Al2SbF (P-6m2)

This crystal was modelled from Ga2SbCl (P-6m2; itself made from GaSe by substitution) by replacing Cl by F, then replacing Ga by Al.

rev-vdW-DF2: plane-wave DFT (VASP), gave the structure

Computing times, on virtual CPUs of a shared server
Method | k-points | One run
rev-vdW-DF2 (VASP) | 11×11×2 | 91 s on 4 CPUs
r2SCAN+rVV10 (VASP) | 11×11×2 | 6.6 min on 4 CPUs
One run is the wall time to compute the 8-atom cell from scratch, at fixed geometry with those k-points, plus any analysis of its bands, orbitals and charges, which differs between methods.

The cell's proportions changed by 33% as it relaxed. A machine-learned potential finds that this structure, once disturbed, distorts and gains at least 210 meV per atom. The density of states is a broadened average over interpolated bands, and can be 20% or more from the value at the Fermi level itself.

The crystal is hexagonal (P-6m2). Its primitive cell in POSCAR format:
Al2SbF
1.0
3.0634 0 0
-1.5317 2.653 0
0 0 19.467
F Al Sb
2 4 2
Direct
0.6667 0.3333 0.8695
0.6667 0.3333 0.1305
0 0 0.0686
0 0 0.9314
0.6667 0.3333 0.4271
0.6667 0.3333 0.5729
0.3333 0.6667 0.7025
0.3333 0.6667 0.2975

Formation energy (eV/atom): rev-vdW-DF2 gives −0.647
Volume per atom (Å³): rev-vdW-DF2 gives 19.78
Density of states at E_F (states/eV per atom): rev-vdW-DF2 gives 0.42

It has no band gap in rev-vdW-DF2, and the states at the Fermi level are mainly Sb p, Al s and Al p.